Cubic Ta3NbFe12 from first principles

Ta3NbFe12 was built from VCo3 (Pm-3m) by replacing Co by Fe, then replacing V by Nb, then replacing 75% of the Nb by Ta in an ordered pattern.

PBEsol: plane-wave DFT (VASP), gave the structure
SevenNet-0: machine-learned potential, relaxed for itself

Computing times, on virtual CPUs of a shared Intel Xeon server
Method | k-points | One run
PBEsol (VASP) | 6×6×6 | not given
OFR2 (VASP) | 6×6×6 | not given
SevenNet-0 | n/a | under 1 s on 1 CPU
PBEsol+DMFT (w2dynamics) | 8×8×8 | 15 min on 8 CPUs
One run is the wall time to compute the 16-atom cell from scratch, at fixed geometry with those k-points, plus any analysis of its bands, orbitals and charges, which differs between methods. DMFT's k-points and times are for primitive cells, which can have fewer atoms, and one run covers its bands and all the iterations of its loop.

The orbital moments come from the runs for the magnetic anisotropy, which add spin-orbit coupling to each method's collinear density on a finer k-mesh than the one listed (in the first method, 9×9×9), with the spins along a cube axis. The element is Fe. Such a moment is a mean over its atoms, is positive along an atom's spin, and counts only what lies near the atom, in a way that differs between programs. In tests, PBEsol's were about right for Ni, but 25 to 40% below the measured ones for Fe and Co. The spins were started parallel, and another order may lie lower.

The crystal is cubic (Im-3m). Its primitive cell in extended XYZ format, in Å:
16
Lattice="3.6253 3.6253 3.6253 -3.6253 3.6253 -3.6253 -3.6253 -3.6253 3.6253" pbc="T T T"
Ta 0 0 0
Ta -3.625 0 0
Ta 0 0 3.625
Nb 0 3.625 0
Fe 0 1.814 1.812
Fe -3.625 1.812 1.814
Fe -3.625 -1.812 1.814
Fe 0 5.437 1.812
Fe -1.812 3.625 -1.812
Fe -1.814 0 1.814
Fe -1.812 3.625 1.812
Fe 1.812 3.625 1.812
Fe -1.814 -1.812 3.625
Fe -1.812 1.814 0
Fe -1.812 5.437 0
Fe -1.814 1.812 3.625

At 0 K, SevenNet-0 finds no imaginary vibration at the zone centre.

Property | PBEsol | SevenNet-0
Formation energy (eV/atom) | −0.064 | −0.094
Spin moment per atom (μB) | 0.71 | n/a
Volume per atom (Å³) | 11.91 | 13.00
Orbital moment of the most magnetic element (μB) | 0.046 | n/a

It has no band gap in PBEsol, and the states at the Fermi level are mainly Fe d. Dynamical mean-field theory (PBEsol+DMFT in w2dynamics; U = 6.6 eV and J = 0.82 eV on Fe d; U = 3 eV and J = 0.48 eV on Nb d) describes the paramagnet at 600 K. Such results depend on U and J. The paramagnet is a metal whose quasiparticles are damped, so its mass enhancement is rough. It has a mass enhancement of 2.1 and unscreened d moments of up to 0.7 μB.